Relaxed structures: Mg6SbAs3

One point defect at a time was put into Mg6SbAs3: Mg vacancy (site 1 of 6); Mg vacancy (site 6 of 6); O interstitial. The perfect cell has 30 atoms. Its lattice was held, and the atoms relaxed.

Mg6SbAs3 (Cm), relaxed in r2SCAN (VASP):
{"group": "Cm", "cell": {"a": 15.554, "b": 4.279, "c": 7.642, "beta": 117.84}, "sites": [["As", "2a", 0.1191, 0, 0.4555], ["As", "2a", 0.3795, 0.5, 0.5288], ["As", "2a", 0.3798, 0, 0.0393], ["Mg", "2a", 0.0035, 0, 0.0441], ["Mg", "2a", 0.1822, 0, 0.834], ["Mg", "2a", 0.1849, 0.5, 0.3588], ["Mg", "2a", 0.3178, 0.5, 0.1507], ["Mg", "2a", 0.3309, 0, 0.6573], ["Mg", "2a", 0.4965, 0, 0.488], ["Sb", "2a", 0.1058, 0.5, 0.9433]]}

A neutral Mg vacancy (site 1 of 6) in Mg6SbAs3 (Cm), 30-atom cell, spin-polarized, relaxed in r2SCAN (VASP):
29
Lattice="0 -7.6409 0.1048 6.4189 3.7257 6.8267 -6.4189 3.7257 6.8267" pbc="T T T"
As 0 -2.66 1.7
Mg 0 -5.049 2.54
Mg -2.125 -1.404 2.519
Mg 2.125 -1.404 2.519
Mg -2.107 1.159 4.291
Mg 2.107 1.159 4.291
Mg 0 -2.617 4.519
Mg -4.323 -2.571 4.835
Mg 4.323 -2.571 4.835
As -2.112 -1.24 5.223
As 2.112 -1.24 5.223
As -4.152 2.494 5.152
As 0 2.47 5.173
As 4.152 2.494 5.152
Mg 0 -0.005 6.801
Mg -4.3 0.111 6.826
Mg 4.3 0.111 6.826
Mg -2.107 3.315 6.821
Mg 2.107 3.315 6.821
Sb -4.273 -2.735 8.257
Sb 4.273 -2.735 8.257
Sb 0 -2.66 8.385
As -2.105 1.155 8.498
As 2.105 1.155 8.498
Mg -2.202 -1.228 9.424
Mg 2.202 -1.228 9.424
Mg 0 2.4 9.456
Mg 0 5.117 11.329
As 0 2.642 12.093

A neutral Mg vacancy (site 1 of 6) in Mg6SbAs3 (Cm), 30-atom cell, spin-polarized, relaxed in PBE (VASP):
29
Lattice="0 -7.6904 0.0925 6.4835 3.7613 6.8621 -6.4835 3.7613 6.8621" pbc="T T T"
As 0 -2.664 1.695
Mg -2.142 -1.401 2.538
Mg 2.142 -1.401 2.538
Mg 0 -5.067 2.567
Mg -2.134 1.168 4.314
Mg 2.134 1.168 4.314
Mg 0 -2.625 4.548
Mg -4.366 -2.58 4.771
Mg 4.366 -2.58 4.771
As -4.201 2.516 5.196
As 0 2.484 5.229
As 4.201 2.516 5.196
As -2.14 -1.254 5.282
As 2.14 -1.254 5.282
Mg -2.138 3.375 6.85
Mg 2.138 3.375 6.85
Mg 0 0.034 6.851
Mg -4.342 0.111 6.861
Mg 4.342 0.111 6.861
Sb -4.348 -2.74 8.261
Sb 4.348 -2.74 8.261
Sb 0 -2.647 8.387
As -2.126 1.179 8.553
As 2.126 1.179 8.553
Mg -2.246 -1.247 9.455
Mg 2.246 -1.247 9.455
Mg 0 2.457 9.498
Mg 0 5.158 11.374
As 0 2.662 12.172

A neutral Mg vacancy (site 6 of 6) in Mg6SbAs3 (Cm), 30-atom cell, spin-polarized, relaxed in r2SCAN (VASP):
29
Lattice="0 -7.6409 0.1048 6.4189 3.7257 6.8267 -6.4189 3.7257 6.8267" pbc="T T T"
As 0.108 -2.545 1.678
Mg -2.14 -1.442 2.421
Mg 0.073 -4.962 2.573
Mg 2.339 -1.498 2.676
Mg -2.14 1.198 4.417
Mg -0.005 -2.53 4.465
Mg 2.138 1.119 4.51
As -2.14 -1.274 5.196
As -4.299 2.565 5.16
As 0.02 2.565 5.16
As 2.113 -1.338 5.37
As 4.279 2.377 5.377
Mg 2.199 -3.869 6.651
Mg 4.279 -0.173 6.654
Mg -4.292 -0.071 6.829
Mg 0.013 -0.071 6.829
Mg -2.14 3.417 6.756
As -2.14 1.086 8.197
Sb -4.12 -2.733 8.509
Sb -0.16 -2.733 8.509
Sb 4.279 -2.678 8.453
As 2.032 1.181 8.505
Mg 2.067 -1.236 9.4
Mg -0.2 2.227 9.502
Mg -2.14 -0.972 9.736
Mg 2.145 1.196 11.292
Mg 0.001 4.845 11.337
As 0.026 2.388 12.197
Mg -0.059 -0.144 13.478

A neutral Mg vacancy (site 6 of 6) in Mg6SbAs3 (Cm), 30-atom cell, spin-polarized, relaxed in PBE (VASP):
29
Lattice="0 -7.6904 0.0925 6.4835 3.7613 6.8621 -6.4835 3.7613 6.8621" pbc="T T T"
As 0.122 -2.515 1.661
Mg 0.078 -4.978 2.544
Mg -2.161 -1.448 2.455
Mg 2.394 -1.493 2.702
Mg -2.161 1.198 4.428
Mg 0.023 -2.535 4.485
Mg 2.174 1.129 4.513
As -2.161 -1.306 5.243
As -4.343 2.58 5.169
As 0.021 2.58 5.169
As 2.154 -1.35 5.427
As 4.322 2.416 5.425
Mg 4.322 -0.124 6.682
Mg -2.161 3.493 6.731
Mg 2.169 -4.008 6.784
Mg -4.353 -0.04 6.834
Mg 0.03 -0.04 6.834
As -2.161 1.12 8.191
Sb -4.142 -2.72 8.512
Sb -0.18 -2.72 8.512
Sb 4.322 -2.676 8.457
As 2.039 1.246 8.523
Mg 2.083 -1.217 9.407
Mg -0.232 2.268 9.564
Mg -2.161 -0.936 9.785
Mg 2.138 1.226 11.347
Mg -0.013 4.89 11.375
As 0.008 2.411 12.289
Mg -0.008 -0.247 13.646

A neutral O interstitial in Mg6SbAs3 (Cm), 30-atom cell, relaxed in r2SCAN (VASP):
31
Lattice="0 -7.6409 0.1048 6.4189 3.7257 6.8267 -6.4189 3.7257 6.8267" pbc="T T T"
Mg 0.028 -0.342 0.226
As 0.103 -2.575 1.882
Mg -2.204 -1.396 2.515
Mg 0.087 -5.113 2.551
Mg 2.537 -1.556 2.756
Mg 2.265 1.214 4.321
Mg -2.204 1.3 4.508
Mg 0.154 -2.557 4.598
Mg 4.215 -2.679 5.019
As -2.204 -1.549 5.142
As -4.51 2.563 5.121
As 0.103 2.563 5.121
As 2.146 -1.159 5.414
As 4.215 2.457 5.506
Mg -2.204 -3.807 6.579
Mg -4.8 0.293 6.704
Mg 0.392 0.293 6.704
Mg 4.215 -0.024 6.891
As -2.204 0.174 6.892
Mg 1.983 3.383 7.053
Sb -4.164 -2.905 8.47
Sb -0.244 -2.905 8.47
Sb 4.215 -2.69 8.553
As 1.909 1.151 8.708
Mg -2.204 -0.846 9.299
Mg 1.925 -1.387 9.378
Mg -0.526 2.17 9.582
O -2.204 1.103 9.849
Mg -0.254 4.94 11.148
Mg 1.857 1.169 11.425
As -0.134 2.567 12.24

A neutral O interstitial in Mg6SbAs3 (Cm), 30-atom cell, relaxed in PBE (VASP):
31
Lattice="0 -7.6904 0.0925 6.4835 3.7613 6.8621 -6.4835 3.7613 6.8621" pbc="T T T"
Mg 0.035 -0.335 0.211
As 0.103 -2.575 1.891
Mg 0.094 -5.144 2.538
Mg -2.226 -1.391 2.514
Mg 2.567 -1.557 2.768
Mg 2.29 1.22 4.329
Mg -2.226 1.299 4.495
Mg 0.156 -2.56 4.627
Mg 4.258 -2.687 5.065
As -4.553 2.579 5.146
As 0.101 2.579 5.146
As -2.226 -1.548 5.172
As 2.17 -1.16 5.462
As 4.258 2.473 5.546
Mg -2.226 -3.877 6.572
Mg -4.847 0.301 6.746
Mg 0.395 0.301 6.746
Mg 4.258 0.006 6.948
As -2.226 0.208 6.932
Mg 1.997 3.426 7.074
Sb -4.19 -2.906 8.469
Sb -0.262 -2.906 8.469
Sb 4.258 -2.682 8.553
As 1.929 1.186 8.753
Mg 1.938 -1.383 9.4
Mg -2.226 -0.836 9.369
Mg -0.536 2.204 9.63
O -2.226 1.129 9.911
Mg -0.258 4.982 11.191
Mg 1.876 1.201 11.489
As -0.138 2.601 12.324
